Crystal record: CuGaAsBr (Cc)

CuGaAsBr was modelled from CuGaAsCl (Cc; itself made from AgGaS2 by substitution) by replacing Cl by Br.

How was it computed?
Structure relaxed by PBE in the program GPAW. Also run on that structure: LDA (VASP). Relaxed separately: the machine-learned potential PET-OMat-S.

Computing times, on virtual CPUs of a shared server
Method | k-points | One run
PBE (GPAW) | 5×5×5 | 2.4 min on 2 CPUs
LDA (VASP) | 5×5×5 | not given
PET-OMat-S | n/a | under 1 s on 1 CPU
One run is the wall time to compute the 8-atom cell from scratch, at fixed geometry with those k-points, plus any analysis of its bands, orbitals and charges, which differs between methods.

The formation energy's elemental references include the Br2 molecule.

Where are the atoms?
{"space_group": "Cc (No. 9)", "abc_angstrom": [8.608, 8.143, 7.253], "angles": [90, 125.99, 90], "sites": [["Br", "4a", 0.106, 0.3928, 0.2298], ["Cu", "4a", 0.0845, 0.1345, 0.0322], ["Ga", "4a", 0.4616, 0.169, 0.9739], ["As", "4a", 0.1199, 0.1019, 0.7391]]}

Ga has 2 As at 2.44 and 2 Br at 2.71 to 2.74 Å; Cu has 2 As at 2.33 to 2.35 and 1 Br at 2.49 Å.

What does the calculation predict?
Method | Band gap (eV) | Formation energy (eV/atom) | Volume per atom (Å³) | Bulk modulus (GPa)
PBE | 0.21 | −0.255 | 25.71 | n/a
PET-OMat-S | n/a | −0.250 | 25.12 | 25
LDA | 0.12 | n/a | n/a | n/a

What is known of its stability?
At 0 K, PET-OMat-S finds no imaginary vibration in a supercell of 64 atoms.